Crystal record: In2AlGa3As4Sb2 (P1)

In2AlGa3As4Sb2 was modelled from InAl2P2Sb (Cm; itself made from AlP by substitution) by replacing P by As, then replacing 75% of the Al by Ga in an ordered pattern.

Method
The geometry is from r2SCAN (our DFT code, 500 eV cutoff). Values from the hybrid HSE06 (our DFT code) and PBEsol (our DFT code) follow a separate relaxation.

Computing times, on virtual CPUs of a shared AMD EPYC server
Method | k-points | One run
r2SCAN (our DFT code) | 4×4×4 | 3.2 min on 1 CPU
PBEsol (our DFT code) | 4×4×4 | 2 min on 1 CPU
r2SCAN+rVV10 (our DFT code) | 4×4×4 | 61 s on 2 CPUs
TASK (VASP) | 4×4×4 | not given
HSE06 (our DFT code) | 2×2×2 | 85 s on 1 CPU
One run is the wall time to compute the 12-atom cell from scratch, at fixed geometry with those k-points, plus any analysis of its bands, orbitals and charges, which differs between methods. Semilocal runs correct the energies, forces and stresses of HSE06 (our DFT code) for a coarse k-mesh, and a single run's time leaves them out.

Spin-orbit coupling is left out of the properties listed below, though the crystal holds Sb. The HSE06 k-mesh is coarse, which can put its gap about 0.05 eV off.

Structure
data_In2AlGa3As4Sb2
_symmetry_space_group_name_H-M 'P1'
_symmetry_Int_Tables_number 1
_cell_length_a 7.284
_cell_length_b 7.311
_cell_length_c 7.32
_cell_angle_alpha 99.89
_cell_angle_beta 99.5
_cell_angle_gamma 119.79
loop_
_atom_site_label
_atom_site_fract_x
_atom_site_fract_y
_atom_site_fract_z
Ga1 0.9867 0.9898 0.0107
Ga2 0.4874 0.4912 0.5117
Ga3 0.3326 0.6776 0.9949
Al1 0.8331 0.1797 0.4936
As1 0.2078 0.5293 0.6321
As2 0.7073 0.0286 0.1314
As3 0.0548 0.7195 0.1132
As4 0.5551 0.22 0.612
In1 0.6805 0.33 0.9938
In2 0.181 0.8306 0.495
Sb1 0.3617 0.3765 0.1309
Sb2 0.8619 0.8772 0.6306

Properties
Property | r2SCAN | HSE06 | PBEsol
Band gap (eV) | 0.54 | 0.88 | 0.09
Formation energy (eV/atom) | −0.370 | −0.368 | −0.215
Volume per atom (Å³) | 26.55 | 26.62 | 26.31
Bulk modulus (GPa) | 61 | n/a | 58

In r2SCAN the gap is direct in this ordered cell; the valence edge is mainly As p and Sb p; the conduction edge is mainly Ga s, As s and In s.

Stability
At 0 K, PBEsol finds no imaginary vibration at the zone centre.